Computed properties of CuAg3C4N4S4 (P1)

This crystal was built from AgCNS (C2/c) by replacing 25% of the Ag by Au in an ordered pattern, then replacing Au by Cu.

The geometry is from PBEsol (VASP, 520 eV cutoff). Single-point runs followed with the hybrid HSE06 (VASP). Values from the machine-learned potential PET-OMAD-S follow a separate relaxation.

Computing times, on virtual CPUs of a shared Intel Xeon server
Method | k-points | One run
PBEsol (VASP) | 4×4×3 | 4.3 min on 4 CPUs
r2SCAN (VASP) | 4×4×3 | 9.3 min on 8 CPUs
r2SCAN-L (VASP) | 4×4×3 | 4.7 min on 8 CPUs
sX-LDA (VASP) | 3×3×2 | 10 min on 16 CPUs
HSE06 (VASP) | 3×3×2 | 9.4 min on 16 CPUs
PET-OMAD-S | n/a | under 1 s on 1 CPU
One run is the wall time to compute the 16-atom cell from scratch, at fixed geometry with those k-points, plus any analysis of its bands, orbitals and charges, which differs between methods. Semilocal runs correct the energies, forces and stresses of HSE06 (VASP) for a coarse k-mesh, and a single run's time leaves them out.

The formation energy's elemental references include diamond-cubic C and the S8 molecule. The HSE06 k-mesh is coarse, which can put its gap about 0.05 eV off.

Triclinic, P1 (No. 1), with a = 5.832 Å, b = 5.981 Å, c = 7.818 Å, α = 85.3°, β = 85.0°, γ = 85.6°
C (0.263, 0.460, 0.608), (0.778, 0.543, 0.382), (0.518, 0.747, 0.904), (0.465, 0.249, 0.113)
N (0.255, 0.646, 0.544), (0.781, 0.365, 0.459), (0.326, 3/4, 0.966), (0.653, 0.240, 0.044)
S (0.785, 0.739, 0.815), (0.202, 0.274, 0.205), (0.282, 0.200, 0.693), (0.769, 0.793, 0.278)
Cu (0.016, 0.749, 0.044)
Ag (0.989, 0.233, 0.928), (0.163, 0.928, 0.381), (0.755, 0.084, 0.635)

Band gap (eV): PBEsol gives 2.12, HSE06 gives 3.33
Formation energy (eV/atom): PBEsol gives 0.244, PET-OMAD-S gives 0.255
Volume per atom (Å³): PBEsol gives 16.88, PET-OMAD-S gives 17.01
Bulk modulus (GPa): PET-OMAD-S gives 17

In PBEsol the gap is indirect.

At 0 K, PET-OMAD-S finds no imaginary vibration in a supercell of 64 atoms. In PBEsol it is unstable against its elements.